Relaxed structures: CsK3Cl4

One point defect at a time was put into CsK3Cl4: Cl vacancy (next to 6 K); K-on-Cs antisite. The perfect cell has 32 atoms. Its lattice was held, and the atoms relaxed.

A neutral Cl vacancy (next to 6 K) in CsK3Cl4 (Pm-3m), 32-atom cell, spin-polarized, relaxed in PBE (GPAW):
{"group": "Im-3m", "cell": {"a": 13.185}, "sites": [["Cl", "6b", 0, 0, 0.5], ["Cl", "24h", 0, 0.2511, 0.2511], ["Cs", "8c", 0.25, 0.25, 0.25], ["K", "12d", 0, 0.25, 0.5], ["K", "12e", 0, 0, 0.2562]]}

A neutral K-on-Cs antisite in CsK3Cl4 (Pm-3m), 32-atom cell, relaxed in PBE (GPAW):
{"group": "Im-3m", "cell": {"a": 13.185}, "sites": [["Cl", "8c", 0.25, 0.25, 0.25], ["Cl", "12d", 0, 0.25, 0.5], ["Cl", "12e", 0, 0, 0.2394], ["Cs", "6b", 0, 0, 0.5], ["K", "2a", 0, 0, 0], ["K", "24h", 0, 0.2478, 0.2478]]}
